Relaxed structures: LuTi15Co16

A second Lu atom was put on Ti sites at different distances from the first, in Lu-doped TiCo. All runs used one cell of 32 atoms, in which the atoms and the lattice relaxed.

LuTi15Co16 (Fm-3m), spin-polarized, relaxed in r2SCAN:
{"group": "Fm-3m", "cell": {"a": 12.03}, "sites": [["Co", "32f", 0.1245, 0.1245, 0.3755], ["Co", "32f", 0.1296, 0.1296, 0.1296], ["Lu", "4a", 0, 0, 0], ["Ti", "4b", 0, 0, 0.5], ["Ti", "8c", 0.25, 0.25, 0.25], ["Ti", "24d", 0, 0.25, 0.25], ["Ti", "24e", 0, 0, 0.2525]]}

LuTi15Co16 (Fm-3m), spin-polarized, relaxed in PBEsol:
{"group": "Fm-3m", "cell": {"a": 11.83}, "sites": [["Co", "32f", 0.1238, 0.1238, 0.3762], ["Co", "32f", 0.1307, 0.1307, 0.1307], ["Lu", "4a", 0, 0, 0], ["Ti", "4b", 0, 0, 0.5], ["Ti", "8c", 0.25, 0.25, 0.25], ["Ti", "24d", 0, 0.25, 0.25], ["Ti", "24e", 0, 0, 0.2526]]}

LuTi7Co8 (I4/mmm), close pair, spin-polarized, relaxed in r2SCAN:
{"group": "I4/mmm", "cell": {"a": 8.567, "c": 12.075}, "sites": [["Co", "8i", 0, 0.2683, 0], ["Co", "8j", 0, 0.2475, 0.5], ["Co", "16n", 0, 0.2583, 0.2547], ["Lu", "4e", 0, 0, 0.1263], ["Ti", "4e", 0, 0, 0.3773], ["Ti", "8g", 0, 0.5, 0.1251], ["Ti", "16m", 0.2475, 0.2475, 0.3751]]}

LuTi7Co8 (I4/mmm), close pair, spin-polarized, relaxed in PBEsol:
{"group": "I4/mmm", "cell": {"a": 8.43, "c": 11.838}, "sites": [["Co", "8i", 0, 0.2754, 0], ["Co", "8j", 0, 0.2434, 0.5], ["Co", "16n", 0, 0.2585, 0.2569], ["Lu", "4e", 0, 0, 0.1254], ["Ti", "4e", 0, 0, 0.377], ["Ti", "8g", 0, 0.5, 0.1251], ["Ti", "16m", 0.2476, 0.2476, 0.3756]]}

LuTi7Co8 (Cmmm), middle pair, spin-polarized, relaxed in r2SCAN:
{"group": "Cmmm", "cell": {"a": 8.567, "b": 12.122, "c": 4.27}, "sites": [["Co", "4j", 0, 0.1362, 0.5], ["Co", "4j", 0, 0.3766, 0.5], ["Co", "8p", 0.2404, 0.3711, 0], ["Lu", "2a", 0, 0, 0], ["Ti", "2b", 0, 0.5, 0], ["Ti", "4f", 0.25, 0.25, 0.5], ["Ti", "4h", 0.2445, 0.5, 0.5], ["Ti", "4i", 0, 0.2526, 0]]}

LuTi7Co8 (Cmmm), middle pair, spin-polarized, relaxed in PBEsol:
{"group": "Cmmm", "cell": {"a": 8.43, "b": 11.957, "c": 4.177}, "sites": [["Co", "4j", 0, 0.142, 0.5], ["Co", "4j", 0, 0.3793, 0.5], ["Co", "8p", 0.2358, 0.3716, 0], ["Lu", "2a", 0, 0, 0], ["Ti", "2b", 0, 0.5, 0], ["Ti", "4f", 0.25, 0.25, 0.5], ["Ti", "4h", 0.2446, 0.5, 0.5], ["Ti", "4i", 0, 0.2532, 0]]}

LuTi7Co8 (Fd-3m), far pair, spin-polarized, relaxed in r2SCAN:
{"group": "Fd-3m", "origin": 2, "cell": {"a": 12.104}, "sites": [["Co", "16c", 0, 0, 0], ["Co", "16d", 0, 0, 0.5], ["Co", "32e", 0.005, 0.005, 0.245], ["Lu", "8b", 0.125, 0.125, 0.625], ["Ti", "8a", 0.125, 0.125, 0.125], ["Ti", "48f", 0.1227, 0.375, 0.375]]}

LuTi7Co8 (Fd-3m), far pair, spin-polarized, relaxed in PBEsol:
{"group": "Fd-3m", "origin": 2, "cell": {"a": 11.9}, "sites": [["Co", "16c", 0, 0, 0], ["Co", "16d", 0, 0, 0.5], ["Co", "32e", 0.0064, 0.0064, 0.2436], ["Lu", "8b", 0.125, 0.125, 0.625], ["Ti", "8a", 0.125, 0.125, 0.125], ["Ti", "48f", 0.1226, 0.375, 0.375]]}
